Cd2BVO6 (R3)

Cd2BVO6 was derived from Mg2BVO6 (R3; itself made from ZnGeO3 by substitution) by replacing Mg by Cd.

PBEsol: plane-wave DFT (Quantum ESPRESSO), gave the structure
G0W0@PBE: many-body GW (VASP), at the PBEsol geometry
PET-OMat-S: machine-learned potential, relaxed for itself

Computing times, on virtual CPUs of a shared server
Method | k-points | One run
PBEsol (Quantum ESPRESSO) | 6×6×6 | 3.1 min on 4 CPUs
r2SCAN (VASP) | 6×6×6 | not given
HSE03 (VASP) | 3×3×3 | not given
G0W0@PBE (VASP) | 3×3×3 | not given
PET-OMat-S | n/a | under 1 s on 1 CPU
One run is the wall time to compute the 10-atom cell from scratch, at fixed geometry with those k-points, plus any analysis of its bands, orbitals and charges, which differs between methods.

The G0W0@PBE k-mesh misses a band edge, which was reached by a step of 0.16 eV along the PBEsol bands.

The crystal is trigonal (R3). Its primitive cell in JSON:
{"lattice_angstrom": [[0.0, 2.9223, 5.0414], [-2.5308, -1.4611, 5.0414], [2.5308, -1.4611, 5.0414]], "species": ["B", "O", "O", "O", "O", "O", "O", "Cd", "Cd", "V"], "fractional": [[0.095, 0.095, 0.095], [0.95, 0.1944, 0.6018], [0.1944, 0.6018, 0.95], [0.6018, 0.95, 0.1944], [0.0373, 0.8474, 0.3937], [0.3937, 0.0373, 0.8474], [0.8474, 0.3937, 0.0373], [0.6487, 0.6487, 0.6487], [0.3672, 0.3672, 0.3672], [0.8645, 0.8645, 0.8645]]}

V has 3 O at 1.69 Å; Cd has 6 O at 2.16 to 2.45 Å; B has 3 O at 1.40 Å.

Property | Method and value
Band gap (eV) | PBEsol gives 2.14, G0W0@PBE gives 3.90
Formation energy (eV/atom) | PBEsol gives −1.819
Volume per atom (Å³) | PBEsol gives 11.19, PET-OMat-S gives 11.80
Harmonic-mean electron mass (m_e) | PBEsol gives 1.065

In PBEsol the gap is indirect; the valence edge is mainly O p.

At 0 K, PET-OMat-S finds it unstable against strain.